Relaxed structures: MnSeF

Shear strain was applied to MnSeF between [11-20] and [1-100]. The strain is the decrease of the right angle between them, in hundredths of a radian. Indices refer to the conventional cell of the ordered crystal (P3m1). Only the atoms relaxed in the strained cells.

MnSeF (P3m1), spin-polarized, relaxed in LDA (CP2K):
{"group": "P3m1", "cell": {"a": 3.299, "c": 5.202}, "sites": [["F", "1a", 0, 0, 0.8258], ["Mn", "1b", "1/3", "2/3", 0.006], ["Se", "1c", "2/3", "1/3", 0.3024]]}

MnSeF (P3m1), +0.75% shear strain between [11-20] and [1-100], spin-polarized, relaxed in r2SCAN+rVV10 (our DFT code):
3
Lattice="1.699 2.93 0 1.677 -2.9174 0 0 0 -5.3056" pbc="T T T"
F 1.695 0.981 -4.398
Se 1.683 -0.968 -1.597
Mn 3.374 0.013 -0.023

MnSeF (P3m1), +0.75% shear strain between [11-20] and [1-100], spin-polarized, relaxed in rVV10 (our DFT code):
3
Lattice="1.7187 2.9641 0 1.6965 -2.9512 0 0 0 -5.2977" pbc="T T T"
F 1.717 0.993 -4.374
Se 1.701 -0.98 -1.599
Mn 3.412 0.012 -0.036

MnSeF (P3m1), +0.75% shear strain between [11-20] and [1-100], spin-polarized, relaxed in LDA (CP2K):
3
Lattice="1.6601 2.863 0 1.6386 -2.8506 0 0 0 -5.201" pbc="T T T"
F 1.655 0.959 -4.294
Se 1.646 -0.946 -1.573
Mn 3.297 0.012 -0.031

MnSeF (P3m1), +1.5% shear strain between [11-20] and [1-100], spin-polarized, relaxed in r2SCAN+rVV10 (our DFT code):
3
Lattice="1.7099 2.9363 0 1.6661 -2.911 0 0 0 -5.3056" pbc="T T T"
F 1.703 0.988 -4.397
Se 1.678 -0.963 -1.597
Mn 3.371 0.025 -0.023

MnSeF (P3m1), +1.5% shear strain between [11-20] and [1-100], spin-polarized, relaxed in rVV10 (our DFT code):
3
Lattice="1.7298 2.9705 0 1.6854 -2.9448 0 0 0 -5.2977" pbc="T T T"
F 1.727 1.001 -4.373
Se 1.695 -0.974 -1.599
Mn 3.408 0.025 -0.036

MnSeF (P3m1), +1.5% shear strain between [11-20] and [1-100], spin-polarized, relaxed in LDA (CP2K):
3
Lattice="1.6708 2.8691 0 1.6279 -2.8444 0 0 0 -5.201" pbc="T T T"
F 1.66 0.966 -4.294
Se 1.642 -0.94 -1.574
Mn 3.295 0.024 -0.031

MnSeF (P3m1), +2.25% shear strain between [11-20] and [1-100], spin-polarized, relaxed in r2SCAN+rVV10 (our DFT code):
3
Lattice="1.7209 2.9427 0 1.6551 -2.9047 0 0 0 -5.3056" pbc="T T T"
F 1.71 0.997 -4.397
Se 1.673 -0.957 -1.597
Mn 3.369 0.036 -0.024

MnSeF (P3m1), +2.25% shear strain between [11-20] and [1-100], spin-polarized, relaxed in rVV10 (our DFT code):
3
Lattice="1.7409 2.9769 0 1.6743 -2.9384 0 0 0 -5.2977" pbc="T T T"
F 1.738 1.01 -4.373
Se 1.688 -0.969 -1.599
Mn 3.404 0.036 -0.037

MnSeF (P3m1), +2.25% shear strain between [11-20] and [1-100], spin-polarized, relaxed in LDA (CP2K):
3
Lattice="1.6815 2.8753 0 1.6172 -2.8382 0 0 0 -5.201" pbc="T T T"
F 1.665 0.972 -4.294
Se 1.639 -0.934 -1.573
Mn 3.293 0.036 -0.031
